Relaxed structures: W3Mo

Films of W3Mo with (100) faces were cut to different thicknesses. Each has the bulk's composition, and bare surfaces. The in-plane lattice was held at the bulk's, and all atoms relaxed.

W3Mo (P4/nmm), relaxed in r2SCAN:
{"group": "P4/nmm", "origin": 2, "cell": {"a": 3.162, "c": 12.673}, "sites": [["Mo", "2c", 0.25, 0.25, 0.9379], ["W", "2c", 0.25, 0.25, 0.1867], ["W", "2c", 0.25, 0.25, 0.4374], ["W", "2c", 0.25, 0.25, 0.6878]]}

W3Mo (P4/nmm), relaxed in PBEsol:
{"group": "P4/nmm", "origin": 2, "cell": {"a": 3.147, "c": 12.6}, "sites": [["Mo", "2c", 0.25, 0.25, 0.938], ["W", "2c", 0.25, 0.25, 0.1864], ["W", "2c", 0.25, 0.25, 0.4373], ["W", "2c", 0.25, 0.25, 0.6881]]}

The (100) surface of W3Mo (P4/nmm), 4.7 Å film, relaxed in r2SCAN:
12
Lattice="3.1617 0 0 0 12.6732 0 0 0 16.1468" pbc="T T F"
Mo 1.581 0.997 6.575
W 1.581 3.973 6.554
W 1.581 6.905 6.563
W 1.581 10.295 6.92
W 0 2.456 8.073
W 0 5.46 8.073
W 0 8.419 8.073
Mo 0 12.201 8.073
W 1.581 10.295 9.227
Mo 1.581 0.997 9.572
W 1.581 3.973 9.593
W 1.581 6.905 9.584

The (100) surface of W3Mo (P4/nmm), 4.7 Å film, relaxed in PBEsol:
12
Lattice="3.1468 0 0 0 12.5998 0 0 0 16.1468" pbc="T T F"
Mo 1.573 0.986 6.582
W 1.573 3.945 6.554
W 1.573 6.872 6.567
W 1.573 10.239 6.916
W 0 2.439 8.073
W 0 5.427 8.073
W 0 8.374 8.073
Mo 0 12.128 8.073
W 1.573 10.239 9.23
Mo 1.573 0.986 9.565
W 1.573 3.945 9.593
W 1.573 6.872 9.58

The (100) surface of W3Mo (P4/nmm), 6.3 Å film, relaxed in r2SCAN:
16
Lattice="3.1617 0 0 0 12.6732 0 0 0 17.7202" pbc="T T F"
Mo 1.581 0.82 6.626
W 1.581 3.925 6.669
W 1.581 7.155 6.66
W 1.581 10.333 6.686
W 0 2.353 7.998
W 0 5.544 7.984
W 0 8.708 8
Mo 0 11.888 7.981
Mo 1.581 0.786 9.74
W 1.581 3.965 9.72
W 1.581 7.129 9.736
W 1.581 10.32 9.722
W 0 2.34 11.034
W 0 5.518 11.06
W 0 8.748 11.051
Mo 0 11.853 11.094

The (100) surface of W3Mo (P4/nmm), 6.3 Å film, relaxed in PBEsol:
16
Lattice="3.1468 0 0 0 12.5998 0 0 0 17.7202" pbc="T T F"
Mo 1.573 0.79 6.621
W 1.573 3.888 6.671
W 1.573 7.11 6.666
W 1.573 10.308 6.675
W 0 2.34 8.013
W 0 5.51 8.003
W 0 8.664 8.005
Mo 0 11.822 8.003
Mo 1.573 0.778 9.717
W 1.573 3.936 9.715
W 1.573 7.09 9.717
W 1.573 10.26 9.707
W 0 2.291 11.045
W 0 8.712 11.049
W 0 5.49 11.055
Mo 0 11.809 11.1

The (100) surface of W3Mo (P4/nmm), 7.9 Å film, relaxed in r2SCAN (doubtful: the cells may differ in a second way, such as a distortion that only some of them made, so their differences needn't come from the stated change):
20
Lattice="3.1617 0 0 0 12.6732 0 0 0 19.2937" pbc="T T F"
Mo 1.581 1.023 6.587
W 1.581 3.79 6.608
W 1.581 7.341 6.589
W 1.581 10.103 6.614
W 0 5.53 7.991
Mo 0 11.866 7.998
W 0 2.354 8.108
W 0 8.701 8.117
Mo 1.581 0.736 9.647
W 1.581 3.996 9.647
W 1.581 7.07 9.647
W 1.581 10.347 9.647
W 0 2.354 11.186
W 0 8.701 11.177
W 0 5.53 11.302
Mo 0 11.866 11.295
Mo 1.581 1.023 12.706
W 1.581 3.79 12.685
W 1.581 7.341 12.705
W 1.581 10.103 12.68

The (100) surface of W3Mo (P4/nmm), 7.9 Å film, relaxed in PBEsol:
20
Lattice="3.1468 0 0 0 12.5998 0 0 0 19.2937" pbc="T T F"
Mo 1.573 0.812 6.642
W 1.573 3.924 6.643
W 1.573 7.115 6.635
W 1.573 10.219 6.661
W 0 5.506 8.043
Mo 0 11.817 8.038
W 0 2.347 8.053
W 0 8.663 8.063
Mo 1.573 0.775 9.647
W 1.573 3.937 9.647
W 1.573 7.078 9.647
W 1.573 10.255 9.647
W 0 2.347 11.24
W 0 8.663 11.23
W 0 5.506 11.251
Mo 0 11.817 11.256
W 1.573 10.219 12.632
Mo 1.573 0.812 12.651
W 1.573 3.924 12.651
W 1.573 7.115 12.658

The (100) surface of W3Mo (P4/nmm), 9.4 Å film, relaxed in r2SCAN:
24
Lattice="3.1617 0 0 0 12.6732 0 0 0 20.8671" pbc="T T F"
Mo 1.581 0.85 6.626
W 1.581 3.915 6.643
W 1.581 7.178 6.64
W 1.581 10.281 6.664
W 0 2.366 8.043
W 0 5.544 8.011
Mo 0 11.884 8.004
W 0 8.717 8.051
Mo 1.581 0.782 9.673
W 1.581 3.96 9.668
W 1.581 7.128 9.677
W 1.581 10.311 9.672
W 0 2.362 11.195
W 0 5.545 11.19
W 0 8.713 11.199
Mo 0 11.891 11.194
W 1.581 3.957 12.816
W 1.581 10.307 12.825
Mo 1.581 0.789 12.863
W 1.581 7.129 12.856
W 0 2.392 14.203
W 0 5.495 14.227
W 0 8.758 14.224
Mo 0 11.824 14.241

The (100) surface of W3Mo (P4/nmm), 9.4 Å film, relaxed in PBEsol:
24
Lattice="3.1468 0 0 0 12.5998 0 0 0 20.8671" pbc="T T F"
Mo 1.573 0.786 6.651
W 1.573 3.928 6.655
W 1.573 7.098 6.651
W 1.573 10.254 6.674
W 0 2.35 8.042
W 0 5.51 8.042
Mo 0 11.819 8.041
W 0 8.67 8.052
Mo 1.573 0.779 9.663
W 1.573 3.931 9.664
W 1.573 7.09 9.668
W 1.573 10.252 9.667
W 0 2.348 11.2
W 0 5.51 11.199
W 0 8.669 11.203
Mo 0 11.821 11.204
Mo 1.573 0.781 12.826
W 1.573 3.93 12.815
W 1.573 7.09 12.825
W 1.573 10.25 12.825
W 0 2.346 14.193
W 0 5.502 14.216
W 0 8.671 14.212
Mo 0 11.814 14.216
